Crystal record: Al4InN5 (R-3m)

Al4InN5 was derived from Sc4InN5 (R-3m; itself made from ScN by substitution) by replacing Sc by Al.

How was it computed?
The geometry is from PBEsol (VASP, 520 eV cutoff) under symmetry constraints. Values from the machine-learned potential PET-OMat-S follow a separate relaxation.

Computing times, on virtual CPUs of a shared server
Method | k-points | One run
PBEsol (VASP) | 10×10×10 | 2.9 min on 2 CPUs
PET-OMat-S | n/a | under 1 s on 1 CPU
One run is the wall time to compute the 10-atom cell from scratch, at fixed geometry with those k-points, plus any analysis of its bands, orbitals and charges, which differs between methods.

Where are the atoms?
The crystal is trigonal (R-3m). Its primitive cell in JSON:
{"lattice_angstrom": [[0.0, -2.5512, -1.4729], [0.0, 2.5512, -1.4729], [12.1495, 0.8504, 1.4729]], "species": ["N", "N", "N", "N", "N", "Al", "Al", "Al", "Al", "In"], "fractional": [[0.0, 0.0, 0.0], [0.2059, 0.6029, 0.8088], [0.4144, 0.2072, 0.6216], [0.5856, 0.7928, 0.3784], [0.7941, 0.3971, 0.1912], [0.3971, 0.6986, 0.0957], [0.6029, 0.3014, 0.9043], [0.8085, 0.9043, 0.7128], [0.1915, 0.0957, 0.2872], [0.0, 0.5, 0.5]]}

What is known of its stability?
At 0 K, PET-OMat-S finds no imaginary vibration in a supercell of 40 atoms.

What does the calculation predict?
Property | PBEsol | PET-OMat-S
Band gap (eV) | 2.85 | n/a
Formation energy (eV/atom) | −1.004 | −0.873
Volume per atom (Å³) | 9.13 | 9.30
Bulk modulus (GPa) | n/a | 218
Harmonic-mean electron mass (m_e) | 0.479 | n/a

In PBEsol the gap is indirect; the valence edge is mainly N p; the conduction edge is mainly In s and Al s.